Crystal record: Sc5AlN6 (P31m)

This crystal was modelled from AlN (P63mc) by replacing 83.3% of the Al by Sc in an ordered pattern.

The geometry is from PBEsol (VASP, 520 eV cutoff) under symmetry constraints. Values from the machine-learned potential PET-OMAD-S follow a separate relaxation.

Computing times, on virtual CPUs of a shared server
Method | k-points | One run
PBEsol (VASP) | 5×5×5 | 2.7 min on 1 CPU
PET-OMAD-S | n/a | under 1 s on 1 CPU
One run is the wall time to compute the 12-atom cell from scratch, at fixed geometry with those k-points, plus any analysis of its bands, orbitals and charges, which differs between methods.

The cell's proportions changed by 30% as it relaxed.

The crystal is trigonal (P31m). Its primitive cell in extended XYZ format, in Å:
12
Lattice="0 -4.4503 0 -5.4388 0 3.1401 -5.4388 0 -3.1401" pbc="T T T"
N -5.439 -4.175 -1.047
N -3.626 -4.175 2.093
N -1.813 -4.095 -1.047
N -1.813 -1.945 0.92
N -5.549 -1.945 1.11
N -3.516 -1.945 -2.03
Sc -5.439 -1.967 -1.047
Sc -3.626 -1.967 2.093
Sc -1.813 -4.198 0.993
Sc -5.485 -4.198 1.073
Sc -3.58 -4.198 -2.067
Al -1.813 -2.043 -1.047

Sc has 5 N at 2.04 to 2.25 Å; Al has 5 N at 1.97 to 2.40 Å.

Property | Method and value
Band gap (eV) | PBEsol gives 0.58
Formation energy (eV/atom) | PBEsol gives −1.818, PET-OMAD-S gives −1.826
Volume per atom (Å³) | PBEsol gives 12.67, PET-OMAD-S gives 12.61
Bulk modulus (GPa) | PET-OMAD-S gives 164
Harmonic-mean electron mass (m_e) | PBEsol gives 0.428
Harmonic-mean hole mass (m_e) | PBEsol gives 0.36

In PBEsol the gap is direct in this ordered cell; the valence edge is mainly N p; the conduction edge is mainly Sc d.

At 0 K, PET-OMAD-S finds no imaginary vibration in a supercell of 24 atoms.